Relaxed structures: Cu2STe

Biaxial strain was applied to Cu2STe in the (100) plane. Positive strain is tensile. Indices refer to the conventional cell of the ordered crystal (P-4m2). The atoms and the rest of the lattice relaxed, so that the only stress is the imposed one.

Cu2STe (P-4m2), relaxed in PBEsol (our DFT code):
{"group": "P-4m2", "cell": {"a": 3.773, "c": 5.65}, "sites": [["Cu", "2g", 0, 0.5, 0.2979], ["S", "1c", 0.5, 0.5, 0.5], ["Te", "1a", 0, 0, 0]]}

Cu2STe (P-4m2), relaxed in r2SCAN-L (VASP):
{"group": "P-4m2", "cell": {"a": 3.833, "c": 5.706}, "sites": [["Cu", "2g", 0, 0.5, 0.2972], ["S", "1c", 0.5, 0.5, 0.5], ["Te", "1a", 0, 0, 0]]}

Cu2STe (P-4m2), relaxed in LDA (SIESTA):
{"group": "P-4m2", "cell": {"a": 3.741, "c": 5.674}, "sites": [["Cu", "2g", 0, 0.5, 0.3007], ["S", "1c", 0.5, 0.5, 0.5], ["Te", "1a", 0, 0, 0]]}

Cu2STe (P-4m2), +0.8% biaxial strain in the (100) plane, relaxed in r2SCAN (our DFT code):
{"group": "Pmm2", "cell": {"a": 3.775, "b": 3.842, "c": 5.732}, "sites": [["Cu", "1b", 0, 0.5, 0.2946], ["Cu", "1c", 0.5, 0, 0.7013], ["S", "1d", 0.5, 0.5, 0.5027], ["Te", "1a", 0, 0, 0.0014]]}

Cu2STe (P-4m2), +0.8% biaxial strain in the (100) plane, relaxed in PBEsol (our DFT code):
{"group": "Pmm2", "cell": {"a": 3.733, "b": 3.804, "c": 5.693}, "sites": [["Cu", "1b", 0, 0.5, 0.2953], ["Cu", "1c", 0.5, 0, 0.7001], ["S", "1d", 0.5, 0.5, 0.5031], ["Te", "1a", 0, 0, 0.0014]]}

Cu2STe (P-4m2), +0.8% biaxial strain in the (100) plane, relaxed in r2SCAN-L (VASP):
{"group": "Pmm2", "cell": {"a": 3.796, "b": 3.864, "c": 5.751}, "sites": [["Cu", "1b", 0, 0.5, 0.2946], ["Cu", "1c", 0.5, 0, 0.701], ["S", "1d", 0.5, 0.5, 0.5029], ["Te", "1a", 0, 0, 0.0015]]}

Cu2STe (P-4m2), +0.8% biaxial strain in the (100) plane, relaxed in LDA (SIESTA):
{"group": "Pmm2", "cell": {"a": 3.692, "b": 3.77, "c": 5.723}, "sites": [["Cu", "1b", 0, 0.5, 0.2976], ["Cu", "1c", 0.5, 0, 0.6972], ["S", "1d", 0.5, 0.5, 0.5035], ["Te", "1a", 0, 0, 0.0016]]}

Cu2STe (P-4m2), +1.6% biaxial strain in the (100) plane, relaxed in r2SCAN (our DFT code):
{"group": "Pmm2", "cell": {"a": 3.736, "b": 3.872, "c": 5.778}, "sites": [["Cu", "1b", 0, 0.5, 0.2924], ["Cu", "1c", 0.5, 0, 0.6993], ["S", "1d", 0.5, 0.5, 0.5055], ["Te", "1a", 0, 0, 0.0028]]}

Cu2STe (P-4m2), +1.6% biaxial strain in the (100) plane, relaxed in PBEsol (our DFT code):
{"group": "Pmm2", "cell": {"a": 3.689, "b": 3.834, "c": 5.738}, "sites": [["Cu", "1b", 0, 0.5, 0.2929], ["Cu", "1c", 0.5, 0, 0.6981], ["S", "1d", 0.5, 0.5, 0.5062], ["Te", "1a", 0, 0, 0.0029]]}

Cu2STe (P-4m2), +1.6% biaxial strain in the (100) plane, relaxed in r2SCAN-L (VASP):
{"group": "Pmm2", "cell": {"a": 3.755, "b": 3.895, "c": 5.796}, "sites": [["Cu", "1b", 0, 0.5, 0.2923], ["Cu", "1c", 0.5, 0, 0.6988], ["S", "1d", 0.5, 0.5, 0.5059], ["Te", "1a", 0, 0, 0.003]]}

Cu2STe (P-4m2), +1.6% biaxial strain in the (100) plane, relaxed in LDA (SIESTA):
{"group": "Pmm2", "cell": {"a": 3.641, "b": 3.8, "c": 5.768}, "sites": [["Cu", "1b", 0, 0.5, 0.2948], ["Cu", "1c", 0.5, 0, 0.695], ["S", "1d", 0.5, 0.5, 0.507], ["Te", "1a", 0, 0, 0.0032]]}

Cu2STe (P-4m2), +2.4% biaxial strain in the (100) plane, relaxed in r2SCAN (our DFT code):
{"group": "Pmm2", "cell": {"a": 3.694, "b": 3.903, "c": 5.823}, "sites": [["Cu", "1b", 0, 0.5, 0.2903], ["Cu", "1c", 0.5, 0, 0.6973], ["S", "1d", 0.5, 0.5, 0.5081], ["Te", "1a", 0, 0, 0.0042]]}

Cu2STe (P-4m2), +2.4% biaxial strain in the (100) plane, relaxed in PBEsol (our DFT code):
{"group": "Pmm2", "cell": {"a": 3.642, "b": 3.864, "c": 5.784}, "sites": [["Cu", "1b", 0, 0.5, 0.2905], ["Cu", "1c", 0.5, 0, 0.6959], ["S", "1d", 0.5, 0.5, 0.5092], ["Te", "1a", 0, 0, 0.0044]]}

Cu2STe (P-4m2), +2.4% biaxial strain in the (100) plane, relaxed in r2SCAN-L (VASP):
{"group": "Pmm2", "cell": {"a": 3.699, "b": 3.925, "c": 5.842}, "sites": [["Cu", "1b", 0, 0.5, 0.2895], ["Cu", "1c", 0.5, 0, 0.6967], ["S", "1d", 0.5, 0.5, 0.5091], ["Te", "1a", 0, 0, 0.0047]]}

Cu2STe (P-4m2), +2.4% biaxial strain in the (100) plane, relaxed in LDA (SIESTA):
{"group": "Pmm2", "cell": {"a": 3.589, "b": 3.829, "c": 5.814}, "sites": [["Cu", "1b", 0, 0.5, 0.2921], ["Cu", "1c", 0.5, 0, 0.6927], ["S", "1d", 0.5, 0.5, 0.5102], ["Te", "1a", 0, 0, 0.005]]}

Cu2STe (P-4m2), +2.4% biaxial strain in the (100) plane, other dimensions held, relaxed in r2SCAN (our DFT code):
{"group": "Pmm2", "cell": {"a": 3.811, "b": 3.903, "c": 5.823}, "sites": [["Cu", "1b", 0, 0.5, 0.2945], ["Cu", "1c", 0.5, 0, 0.7003], ["S", "1d", 0.5, 0.5, 0.5034], ["Te", "1a", 0, 0, 0.0018]]}

Cu2STe (P-4m2), +2.4% biaxial strain in the (100) plane, other dimensions held, relaxed in PBEsol (our DFT code):
{"group": "Pmm2", "cell": {"a": 3.774, "b": 3.864, "c": 5.784}, "sites": [["Cu", "1b", 0, 0.5, 0.2954], ["Cu", "1c", 0.5, 0, 0.6992], ["S", "1d", 0.5, 0.5, 0.5036], ["Te", "1a", 0, 0, 0.0017]]}

Cu2STe (P-4m2), +2.4% biaxial strain in the (100) plane, other dimensions held, relaxed in r2SCAN-L (VASP):
{"group": "Pmm2", "cell": {"a": 3.833, "b": 3.925, "c": 5.842}, "sites": [["Cu", "1b", 0, 0.5, 0.2948], ["Cu", "1c", 0.5, 0, 0.7001], ["S", "1d", 0.5, 0.5, 0.5034], ["Te", "1a", 0, 0, 0.0017]]}

Cu2STe (P-4m2), +2.4% biaxial strain in the (100) plane, other dimensions held, relaxed in LDA (SIESTA):
{"group": "Pmm2", "cell": {"a": 3.74, "b": 3.829, "c": 5.814}, "sites": [["Cu", "1b", 0, 0.5, 0.2981], ["Cu", "1c", 0.5, 0, 0.6963], ["S", "1d", 0.5, 0.5, 0.5037], ["Te", "1a", 0, 0, 0.002]]}
